Crystal record: P2WO8 (Pnnm)

The starting structure is Materials Project mp-754254.

Method
The geometry is from PBE (VASP, 520 eV cutoff) under symmetry constraints. Single-point runs followed with the hybrid HSE06@PBE (GPAW). Values from the machine-learned potential PET-OMat-S follow a separate relaxation.

Computing times, on virtual CPUs of a shared server
Method | k-points | One run
PBE (VASP) | 4×3×4 | not given
r2SCAN (VASP) | 4×3×4 | not given
HSE06@PBE (GPAW) | 3×2×3 | 7.5 min on 8 CPUs
PET-OMat-S | n/a | under 1 s on 1 CPU
One run is the wall time to compute the 22-atom cell from scratch, at fixed geometry with those k-points, plus any analysis of its bands, orbitals and charges, which differs between methods.

Spin-orbit coupling is left out of the properties listed below, though the crystal holds W. The formation energy's elemental references include orthorhombic P.

Structure
data_P2WO8
_symmetry_space_group_name_H-M 'Pnnm'
_symmetry_Int_Tables_number 58
_cell_length_a 7.239
_cell_length_b 8.151
_cell_length_c 5.215
_cell_angle_alpha 90
_cell_angle_beta 90
_cell_angle_gamma 90
loop_
_atom_site_label
_atom_site_fract_x
_atom_site_fract_y
_atom_site_fract_z
O1 0.3553 0.3948 0.2382
O2 0.5236 0.1663 0
O3 0.1679 0.1837 0
P1 0.3614 0.2738 0
W1 0 0 0

P has 4 O at 1.47 to 1.59 Å; W has 6 O at 1.92 to 1.93 Å.

Properties
Band gap (eV): PBE gives 1.74, HSE06@PBE gives 3.49
Formation energy (eV/atom): PBE gives −2.025
Volume per atom (Å³): PBE gives 13.99, PET-OMat-S gives 14.10
Bulk modulus (GPa): PET-OMat-S gives 101
Harmonic-mean electron mass (m_e): PBE gives 1.037

In PBE the valence edge is mainly O p; the conduction edge is mainly W d.

Stability
At 0 K, PET-OMat-S finds no imaginary vibration in a supercell of 44 atoms.